Trigonal VFeO3 from first principles

This crystal was built from CrFeO3 (R32; itself made from Fe2O3 by substitution) by replacing Cr by V.

How was it computed?
We optimised the atoms and lattice with plane-wave PBE in GPAW, keeping the symmetry. For comparison we relaxed it with the machine-learned potential PET-OMat-S.

Computing times, on virtual CPUs of a shared server
Method | k-points | One run
PBE (GPAW) | 7×7×7 | 4.2 min on 8 CPUs
PET-OMat-S | n/a | under 1 s on 1 CPU
One run is the wall time to compute the 10-atom cell from scratch, at fixed geometry with those k-points, plus any analysis of its bands, orbitals and charges, which differs between methods.

To within 0.02 Å, the relaxed crystal has the higher symmetry R32. In a test of crystals so near a higher symmetry, about one in twenty had stopped over 1 meV per atom short of its minimum. The density of states is a broadened average over interpolated bands, and can be 20% or more from the value at the Fermi level itself. PBE often misses the gap of magnetic compounds like this one. Bulk VFeO3 was computed with one antiparallel order, which can lower its symmetry. At its relaxed geometry under PBE, the parallel order ends about 40 meV per magnetic atom higher, and no other order was tried.

What does the calculation predict?
Property | PBE | PET-OMat-S
Formation energy (eV/atom) | −1.731 | n/a
Volume per atom (Å³) | 10.16 | 10.63
Bulk modulus (GPa) | n/a | 181
Density of states at E_F (states/eV per atom) | 0.91 | n/a

It has no band gap in PBE, and the states at the Fermi level are mainly V d and Fe d.

What is known of its stability?
At 0 K, PET-OMat-S finds no imaginary vibration in a supercell of 80 atoms.

Where are the atoms?
data_VFeO3
_symmetry_space_group_name_H-M 'R3'
_symmetry_Int_Tables_number 146
_cell_length_a 5.045
_cell_length_b 5.045
_cell_length_c 13.823
_cell_angle_alpha 90
_cell_angle_beta 90
_cell_angle_gamma 120
loop_
_atom_site_label
_atom_site_fract_x
_atom_site_fract_y
_atom_site_fract_z
O1 0.0004 0.3244 0
O2 0.0344 0.6666 0.1666
V1 0 0 0.5997
V2 0 0 0.4004
Fe1 0 0 0.8963
Fe2 0 0 0.1037